Relaxed structures: Sc2AlN3

In Sc2AlN3, one Al atom in 4 was replaced by Si, Zn or Cd. All runs used one cell of 24 atoms, in which the atoms and the lattice relaxed.

Si substituting for Al in Sc2AlN3 (P-3m1), 1 in 4, relaxed in PBEsol (VASP):
{"group": "P-3m1", "cell": {"a": 6.106, "c": 7.501}, "sites": [["Al", "3f", 0, 0.5, 0.5], ["N", "1a", 0, 0, 0], ["N", "2d", "1/3", "2/3", 0.648], ["N", "3e", 0, 0.5, 0], ["N", "6i", 0.1612, 0.3223, 0.3563], ["Sc", "2d", "1/3", "2/3", 0.1741], ["Sc", "6i", 0.1671, 0.3342, 0.8274], ["Si", "1b", 0, 0, 0.5]]}

Zn substituting for Al in Sc2AlN3 (P-3m1), 1 in 4, relaxed in PBEsol (VASP):
{"group": "P-3m1", "cell": {"a": 6.199, "c": 7.478}, "sites": [["Al", "3f", 0, 0.5, 0.5], ["N", "1a", 0, 0, 0], ["N", "2d", "1/3", "2/3", 0.6513], ["N", "3e", 0, 0.5, 0], ["N", "6i", 0.1731, 0.3463, 0.3449], ["Sc", "2d", "1/3", "2/3", 0.1698], ["Sc", "6i", 0.1656, 0.3313, 0.8218], ["Zn", "1b", 0, 0, 0.5]]}

Cd substituting for Al in Sc2AlN3 (P-3m1), 1 in 4, relaxed in PBEsol (VASP):
{"group": "P-3m1", "cell": {"a": 6.255, "c": 7.531}, "sites": [["Al", "3f", 0, 0.5, 0.5], ["Cd", "1b", 0, 0, 0.5], ["N", "1a", 0, 0, 0], ["N", "2d", "1/3", "2/3", 0.6522], ["N", "3e", 0, 0.5, 0], ["N", "6i", 0.1778, 0.3556, 0.3403], ["Sc", "2d", "1/3", "2/3", 0.1663], ["Sc", "6i", 0.1663, 0.3327, 0.8236]]}
